Relaxed structures: Ni2Pd4Cu3Sn3

Hydrostatic pressure was applied to Ni2Pd4Cu3Sn3. The atoms and the lattice relaxed at each pressure.

Ni2Pd4Cu3Sn3 (P3m1), at 2 GPa, relaxed in r2SCAN (VASP):
{"group": "P3m1", "cell": {"a": 4.351, "c": 10.681}, "sites": [["Cu", "1b", "1/3", "2/3", 0.5045], ["Cu", "1c", "2/3", "1/3", 0.4196], ["Cu", "1c", "2/3", "1/3", 0.9105], ["Ni", "1a", 0, 0, 0.0702], ["Ni", "1a", 0, 0, 0.8429], ["Pd", "1a", 0, 0, 0.5763], ["Pd", "1b", "1/3", "2/3", 0.2638], ["Pd", "1b", "1/3", "2/3", 0.758], ["Pd", "1c", "2/3", "1/3", 0.1541], ["Sn", "1a", 0, 0, 0.3228], ["Sn", "1b", "1/3", "2/3", 0.0076], ["Sn", "1c", "2/3", "1/3", 0.6695]]}

Ni2Pd4Cu3Sn3 (P3m1), at 2 GPa, relaxed in PBEsol (VASP):
{"group": "P3m1", "cell": {"a": 4.325, "c": 10.611}, "sites": [["Cu", "1b", "1/3", "2/3", 0.5041], ["Cu", "1c", "2/3", "1/3", 0.4191], ["Cu", "1c", "2/3", "1/3", 0.9107], ["Ni", "1a", 0, 0, 0.0712], ["Ni", "1a", 0, 0, 0.8426], ["Pd", "1a", 0, 0, 0.5771], ["Pd", "1b", "1/3", "2/3", 0.263], ["Pd", "1b", "1/3", "2/3", 0.7574], ["Pd", "1c", "2/3", "1/3", 0.1547], ["Sn", "1a", 0, 0, 0.3233], ["Sn", "1b", "1/3", "2/3", 0.0075], ["Sn", "1c", "2/3", "1/3", 0.6694]]}

Ni2Pd4Cu3Sn3 (P3m1), at 4 GPa, relaxed in r2SCAN (VASP):
{"group": "P3m1", "cell": {"a": 4.334, "c": 10.638}, "sites": [["Cu", "1b", "1/3", "2/3", 0.5042], ["Cu", "1c", "2/3", "1/3", 0.4195], ["Cu", "1c", "2/3", "1/3", 0.9105], ["Ni", "1a", 0, 0, 0.0707], ["Ni", "1a", 0, 0, 0.8431], ["Pd", "1a", 0, 0, 0.5767], ["Pd", "1b", "1/3", "2/3", 0.2634], ["Pd", "1b", "1/3", "2/3", 0.7577], ["Pd", "1c", "2/3", "1/3", 0.1542], ["Sn", "1a", 0, 0, 0.3232], ["Sn", "1b", "1/3", "2/3", 0.0073], ["Sn", "1c", "2/3", "1/3", 0.6695]]}

Ni2Pd4Cu3Sn3 (P3m1), at 4 GPa, relaxed in PBEsol (VASP):
{"group": "P3m1", "cell": {"a": 4.309, "c": 10.571}, "sites": [["Cu", "1b", "1/3", "2/3", 0.5039], ["Cu", "1c", "2/3", "1/3", 0.4191], ["Cu", "1c", "2/3", "1/3", 0.9107], ["Ni", "1a", 0, 0, 0.0716], ["Ni", "1a", 0, 0, 0.8427], ["Pd", "1a", 0, 0, 0.5774], ["Pd", "1b", "1/3", "2/3", 0.2626], ["Pd", "1b", "1/3", "2/3", 0.7571], ["Pd", "1c", "2/3", "1/3", 0.1548], ["Sn", "1a", 0, 0, 0.3237], ["Sn", "1b", "1/3", "2/3", 0.0071], ["Sn", "1c", "2/3", "1/3", 0.6693]]}

Ni2Pd4Cu3Sn3 (P3m1), at 6 GPa, relaxed in r2SCAN (VASP):
{"group": "P3m1", "cell": {"a": 4.318, "c": 10.598}, "sites": [["Cu", "1b", "1/3", "2/3", 0.504], ["Cu", "1c", "2/3", "1/3", 0.4194], ["Cu", "1c", "2/3", "1/3", 0.9106], ["Ni", "1a", 0, 0, 0.0711], ["Ni", "1a", 0, 0, 0.8432], ["Pd", "1a", 0, 0, 0.577], ["Pd", "1b", "1/3", "2/3", 0.2631], ["Pd", "1b", "1/3", "2/3", 0.7574], ["Pd", "1c", "2/3", "1/3", 0.1543], ["Sn", "1a", 0, 0, 0.3236], ["Sn", "1b", "1/3", "2/3", 0.007], ["Sn", "1c", "2/3", "1/3", 0.6694]]}

Ni2Pd4Cu3Sn3 (P3m1), at 6 GPa, relaxed in PBEsol (VASP):
{"group": "P3m1", "cell": {"a": 4.294, "c": 10.533}, "sites": [["Cu", "1b", "1/3", "2/3", 0.5036], ["Cu", "1c", "2/3", "1/3", 0.4191], ["Cu", "1c", "2/3", "1/3", 0.9107], ["Ni", "1a", 0, 0, 0.072], ["Ni", "1a", 0, 0, 0.8429], ["Pd", "1a", 0, 0, 0.5777], ["Pd", "1b", "1/3", "2/3", 0.2623], ["Pd", "1b", "1/3", "2/3", 0.7569], ["Pd", "1c", "2/3", "1/3", 0.1549], ["Sn", "1a", 0, 0, 0.324], ["Sn", "1b", "1/3", "2/3", 0.0068], ["Sn", "1c", "2/3", "1/3", 0.6692]]}
